Relaxed structures: IrNi

Films of IrNi with (001) faces were cut to different thicknesses. Each has the bulk's composition, and bare surfaces. The in-plane lattice was held at the bulk's, and all atoms relaxed.

IrNi (I41/amd), relaxed in MS-B86bl (VASP):
{"group": "I4_1/amd", "origin": 2, "cell": {"a": 3.621, "c": 7.457}, "sites": [["Ir", "4a", 0, 0.25, 0.875], ["Ni", "4b", 0, 0.25, 0.375]]}

The (001) surface of IrNi (I41/amd), 5.6 Å film, relaxed in r2SCAN (VASP):
6
Lattice="3.6382 0 0 0 3.6382 0 0 0 16.7306" pbc="T T F"
Ni 0 0 6.532
Ir 1.819 1.819 6.565
Ir 1.819 0 8.365
Ni 0 1.819 8.365
Ir 0 0 10.166
Ni 1.819 1.819 10.198

The (001) surface of IrNi (I41/amd), 5.6 Å film, relaxed in PBEsol (VASP):
6
Lattice="3.6252 0 0 0 3.6252 0 0 0 16.7306" pbc="T T F"
Ni 0 0 6.541
Ir 1.813 1.813 6.575
Ir 1.813 0 8.365
Ni 0 1.813 8.365
Ir 0 0 10.156
Ni 1.813 1.813 10.189

The (001) surface of IrNi (I41/amd), 5.6 Å film, relaxed in MS-B86bl (VASP):
6
Lattice="3.6209 0 0 0 3.6209 0 0 0 16.7306" pbc="T T F"
Ni 0 0 6.529
Ir 1.81 1.81 6.583
Ir 1.81 0 8.365
Ni 0 1.81 8.365
Ir 0 0 10.148
Ni 1.81 1.81 10.201

The (001) surface of IrNi (I41/amd), 7.5 Å film, relaxed in r2SCAN (VASP):
8
Lattice="3.6382 0 0 0 3.6382 0 0 0 18.5959" pbc="T T F"
Ni 0 0 6.516
Ir 1.819 1.819 6.563
Ir 1.819 0 8.35
Ni 0 1.819 8.349
Ir 0 0 10.246
Ni 1.819 1.819 10.247
Ir 0 1.819 12.033
Ni 1.819 0 12.079

The (001) surface of IrNi (I41/amd), 7.5 Å film, relaxed in PBEsol (VASP):
8
Lattice="3.6252 0 0 0 3.6252 0 0 0 18.5959" pbc="T T F"
Ni 0 0 6.527
Ir 1.813 1.813 6.579
Ir 1.813 0 8.357
Ni 0 1.813 8.355
Ir 0 0 10.239
Ni 1.813 1.813 10.241
Ir 0 1.813 12.017
Ni 1.813 0 12.069

The (001) surface of IrNi (I41/amd), 7.5 Å film, relaxed in MS-B86bl (VASP):
8
Lattice="3.6209 0 0 0 3.6209 0 0 0 18.5959" pbc="T T F"
Ni 0 0 6.513
Ir 1.81 1.81 6.583
Ir 1.81 0 8.355
Ni 0 1.81 8.353
Ir 0 0 10.241
Ni 1.81 1.81 10.243
Ir 0 1.81 12.012
Ni 1.81 0 12.083

The (001) surface of IrNi (I41/amd), 9.3 Å film, relaxed in r2SCAN (VASP):
10
Lattice="3.6382 0 0 0 3.6382 0 0 0 20.4612" pbc="T T F"
Ni 0 0 6.516
Ir 1.819 1.819 6.557
Ir 1.819 0 8.348
Ni 0 1.819 8.335
Ir 0 0 10.231
Ni 1.819 1.819 10.231
Ni 1.819 0 12.127
Ir 0 1.819 12.113
Ni 0 0 13.945
Ir 1.819 1.819 13.904

The (001) surface of IrNi (I41/amd), 9.3 Å film, relaxed in PBEsol (VASP):
10
Lattice="3.6252 0 0 0 3.6252 0 0 0 20.4612" pbc="T T F"
Ni 0 0 6.536
Ir 1.813 1.813 6.579
Ni 0 1.813 8.348
Ir 1.813 0 8.36
Ir 0 0 10.231
Ni 1.813 1.813 10.231
Ni 1.813 0 12.113
Ir 0 1.813 12.102
Ni 0 0 13.925
Ir 1.813 1.813 13.883

The (001) surface of IrNi (I41/amd), 9.3 Å film, relaxed in MS-B86bl (VASP):
10
Lattice="3.6209 0 0 0 3.6209 0 0 0 20.4612" pbc="T T F"
Ni 0 0 6.52
Ir 1.81 1.81 6.585
Ni 0 1.81 8.348
Ir 1.81 0 8.356
Ir 0 0 10.231
Ni 1.81 1.81 10.231
Ni 1.81 0 12.113
Ir 0 1.81 12.105
Ni 0 0 13.942
Ir 1.81 1.81 13.876

The (001) surface of IrNi (I41/amd), 11.2 Å film, relaxed in r2SCAN (VASP):
12
Lattice="3.6382 0 0 0 3.6382 0 0 0 22.3265" pbc="T T F"
Ni 0 0 6.508
Ir 1.819 1.819 6.551
Ir 1.819 0 8.342
Ni 0 1.819 8.325
Ir 0 0 10.228
Ni 1.819 1.819 10.213
Ni 1.819 0 12.113
Ir 0 1.819 12.099
Ni 0 0 14.002
Ir 1.819 1.819 13.985
Ir 1.819 0 15.775
Ni 0 1.819 15.819

The (001) surface of IrNi (I41/amd), 11.2 Å film, relaxed in PBEsol (VASP):
12
Lattice="3.6252 0 0 0 3.6252 0 0 0 22.3265" pbc="T T F"
Ni 0 0 6.534
Ir 1.813 1.813 6.578
Ni 0 1.813 8.344
Ir 1.813 0 8.359
Ir 0 0 10.233
Ni 1.813 1.813 10.221
Ni 1.813 0 12.106
Ir 0 1.813 12.094
Ni 0 0 13.982
Ir 1.813 1.813 13.968
Ir 1.813 0 15.748
Ni 0 1.813 15.792

The (001) surface of IrNi (I41/amd), 11.2 Å film, relaxed in MS-B86bl (VASP):
12
Lattice="3.6209 0 0 0 3.6209 0 0 0 22.3265" pbc="T T F"
Ni 0 0 6.526
Ir 1.81 1.81 6.588
Ni 0 1.81 8.344
Ir 1.81 0 8.359
Ir 0 0 10.233
Ni 1.81 1.81 10.223
Ni 1.81 0 12.103
Ir 0 1.81 12.093
Ni 0 0 13.983
Ir 1.81 1.81 13.968
Ir 1.81 0 15.739
Ni 0 1.81 15.8
